Relaxed structures: Zn7Se2Te5

Biaxial strain was applied to Zn7Se2Te5 in the (0001) plane. Positive strain is tensile. Indices refer to the conventional cell of the ordered crystal (R3m). On the cubic axes of the simpler crystal in which Se and Te aren't told apart, (0001) is of the type {111}. The atoms and the rest of the lattice relaxed, so that the only stress is the imposed one.

Zn7Se2Te5 (R3m), -0.8% biaxial strain in the (0001) plane, relaxed in PBE (VASP):
{"group": "R3m", "cell": {"a": 4.254, "c": 73.697}, "sites": [["Se", "3a", 0, 0, 0.106], ["Se", "3a", 0, 0, 0.6797], ["Te", "3a", 0, 0, 0.2509], ["Te", "3a", 0, 0, 0.393], ["Te", "3a", 0, 0, 0.5351], ["Te", "3a", 0, 0, 0.8194], ["Te", "3a", 0, 0, 0.9667], ["Zn", "3a", 0, 0, 0.003], ["Zn", "3a", 0, 0, 0.1397], ["Zn", "3a", 0, 0, 0.2871], ["Zn", "3a", 0, 0, 0.4293], ["Zn", "3a", 0, 0, 0.5713], ["Zn", "3a", 0, 0, 0.7134], ["Zn", "3a", 0, 0, 0.8555]]}

Zn7Se2Te5 (R3m), -1.6% biaxial strain in the (0001) plane, relaxed in PBE (VASP):
{"group": "R3m", "cell": {"a": 4.22, "c": 74.046}, "sites": [["Se", "3a", 0, 0, 0.1061], ["Se", "3a", 0, 0, 0.6798], ["Te", "3a", 0, 0, 0.251], ["Te", "3a", 0, 0, 0.3931], ["Te", "3a", 0, 0, 0.5352], ["Te", "3a", 0, 0, 0.8194], ["Te", "3a", 0, 0, 0.9668], ["Zn", "3a", 0, 0, 0.003], ["Zn", "3a", 0, 0, 0.1396], ["Zn", "3a", 0, 0, 0.287], ["Zn", "3a", 0, 0, 0.4292], ["Zn", "3a", 0, 0, 0.5711], ["Zn", "3a", 0, 0, 0.7133], ["Zn", "3a", 0, 0, 0.8553]]}

Zn7Se2Te5 (R3m), -2.4% biaxial strain in the (0001) plane, relaxed in PBE (VASP):
{"group": "R3m", "cell": {"a": 4.186, "c": 74.405}, "sites": [["Se", "3a", 0, 0, 0.3202], ["Se", "3a", 0, 0, 0.8939], ["Te", "3a", 0, 0, 0.0331], ["Te", "3a", 0, 0, 0.1804], ["Te", "3a", 0, 0, 0.4647], ["Te", "3a", 0, 0, 0.6068], ["Te", "3a", 0, 0, 0.7489], ["Zn", "3a", 0, 0, 0.1448], ["Zn", "3a", 0, 0, 0.2868], ["Zn", "3a", 0, 0, 0.429], ["Zn", "3a", 0, 0, 0.5708], ["Zn", "3a", 0, 0, 0.7132], ["Zn", "3a", 0, 0, 0.8605], ["Zn", "3a", 0, 0, 0.9971]]}

Zn7Se2Te5 (R3m), -2.4% biaxial strain in the (0001) plane, other dimensions held, relaxed in PBE (VASP):
{"group": "R3m", "cell": {"a": 4.186, "c": 73.348}, "sites": [["Se", "3a", 0, 0, 0.3203], ["Se", "3a", 0, 0, 0.894], ["Te", "3a", 0, 0, 0.0331], ["Te", "3a", 0, 0, 0.1806], ["Te", "3a", 0, 0, 0.4647], ["Te", "3a", 0, 0, 0.6069], ["Te", "3a", 0, 0, 0.7489], ["Zn", "3a", 0, 0, 0.1447], ["Zn", "3a", 0, 0, 0.2868], ["Zn", "3a", 0, 0, 0.4288], ["Zn", "3a", 0, 0, 0.5708], ["Zn", "3a", 0, 0, 0.713], ["Zn", "3a", 0, 0, 0.8605], ["Zn", "3a", 0, 0, 0.997]]}
